Hexagonal La3Rh2Ga3 from first principles

This crystal was modelled from La3Rh2In3 (P-62m) by replacing In by Ga.

Method
We optimised the atoms and lattice with plane-wave PBEsol in our DFT code, keeping the symmetry. For comparison we relaxed it with the hybrid HSE06 (our DFT code) and the machine-learned potential SevenNet-0.

Computing times, on virtual CPUs of a shared AMD EPYC server
Method | k-points | One run
PBEsol (our DFT code) | 6×6×10 | 48 s on 1 CPU
r2SCAN (our DFT code) | 6×6×10 | 50 s on 1 CPU
HSE06 (our DFT code) | 5×5×8 | 59 s on 6 CPUs
HSEsol (our DFT code) | 5×5×8 | 74 s on 6 CPUs
SevenNet-0 | n/a | under 1 s on 1 CPU
PBEsol+DMFT (w2dynamics) | 8×6×6 | not given
One run is the wall time to compute the 8-atom cell from scratch, at fixed geometry with those k-points, plus any analysis of its bands, orbitals and charges, which differs between methods. DMFT's k-points and times are for primitive cells, which can have fewer atoms, and one run covers its bands and all the iterations of its loop.

PBEsol: This metal's shear constants change too much with the k-mesh or smearing to give. HSE06 tends to make a metal's bands too wide and its moments too large, so a GGA is often nearer to measurement. The density of states is a broadened average over interpolated bands, and can be 20% or more from the value at the Fermi level itself. A review of the runs doubts the volume per atom, density of states and formation energy from r2SCAN (our DFT code), as this method may have relaxed the cell to another structure than the given one.

Properties
Method | Formation energy (eV/atom) | Volume per atom (Å³) | Bulk modulus (GPa) | Density of states within 0.4 eV of E_F (states/eV per atom)
PBEsol | −0.635 | 22.38 | 63 | 0.79
HSE06 | −0.753 | 23.34 | n/a | 0.63
SevenNet-0 | −0.717 | 23.92 | 62 | n/a

It has no band gap in PBEsol, and the states at the Fermi level are mainly La d and Ga p. It has none in HSE06 or HSEsol either. PBEsol in the program GPAW has no result, as it didn't converge within the allowed steps. LDA in the program GPAW has no result, as it didn't converge within the allowed steps. Dynamical mean-field theory (PBEsol+DMFT in w2dynamics; U = 4.5 eV and J = 0.67 eV on Rh d; no 4f states) describes the paramagnet at 600 K. Such results depend on U and J. The paramagnet is a Fermi liquid. It has a mass enhancement of 1.0 and no large unscreened d moment.

Stability
At 0 K, PBEsol finds no imaginary vibration at the zone centre, though r2SCAN in our DFT code finds it unstable against strain.

Structure
The crystal is hexagonal (P-62m). Its primitive cell in JSON:
{"lattice_angstrom": [[7.1434, 0.0, 0.0], [-3.5717, 6.1864, 0.0], [0.0, 0.0, 4.0517]], "species": ["Rh", "Rh", "Ga", "Ga", "Ga", "La", "La", "La"], "fractional": [[0.6667, 0.3333, 0.5], [0.3333, 0.6667, 0.5], [0.0, 0.2449, 0.5], [0.2449, 0.0, 0.5], [0.7551, 0.7551, 0.5], [0.0, 0.6002, 0.0], [0.6002, 0.0, 0.0], [0.3998, 0.3998, 0.0]]}